Monoclinic Ni2Ag3 from first principles

The starting structure is that of Ag (Fm-3m), with 2/5 of the Ag replaced by Ni in one ordered arrangement.

The DFT code relaxed the cell in PBEsol, with the DFT code's soft PAW datasets, plane waves to 420 eV, Gaussian smearing of 0.1 eV. A copy was also relaxed with the machine-learned potential PET-OMat-S.

Computing times, on virtual CPUs of a shared Intel Xeon (Granite Rapids) server
Method | k-points | One run
PBEsol | 14×14×14 | 1.9 min on 16 CPUs
PET-OMat-S | n/a | under 1 s on 1 CPU
One run is the wall time to compute the 5-atom cell from scratch, at fixed geometry with those k-points, plus any analysis of its bands, orbitals and charges, which differs between methods.

The density of states is a broadened average over interpolated bands, and can be 20% or more from the value at the Fermi level itself. The orbitals' densities at the program's own Fermi level add up to more than the PBEsol density of states. Two such values in three are over 10% too low, and some by half. The spins were started parallel, and another order may lie lower.

Property | PBEsol | PET-OMat-S
Formation energy (eV/atom) | 0.190 | 0.181
Spin moment per atom (μB) | 0.09 | n/a
Volume per atom (Å³) | 14.11 | 14.87
Bulk modulus (GPa) | n/a | 117
Density of states at E_F (states/eV per atom) | 0.79 | n/a

It has no band gap in PBEsol, and the states at the Fermi level are mainly Ni d.

At 0 K, PET-OMat-S finds no imaginary vibration in a supercell of 80 atoms. In PBEsol it is unstable against its elements.

data_Ni2Ag3
_symmetry_space_group_name_H-M 'C2/m'
_symmetry_Int_Tables_number 12
_cell_length_a 9.284
_cell_length_b 2.748
_cell_length_c 6.763
_cell_angle_alpha 90
_cell_angle_beta 125.14
_cell_angle_gamma 90
loop_
_atom_site_label
_atom_site_fract_x
_atom_site_fract_y
_atom_site_fract_z
Ni1 0.8779 0 0.0959
Ag1 0.6734 0 0.2688
Ag2 0 0.5 0.5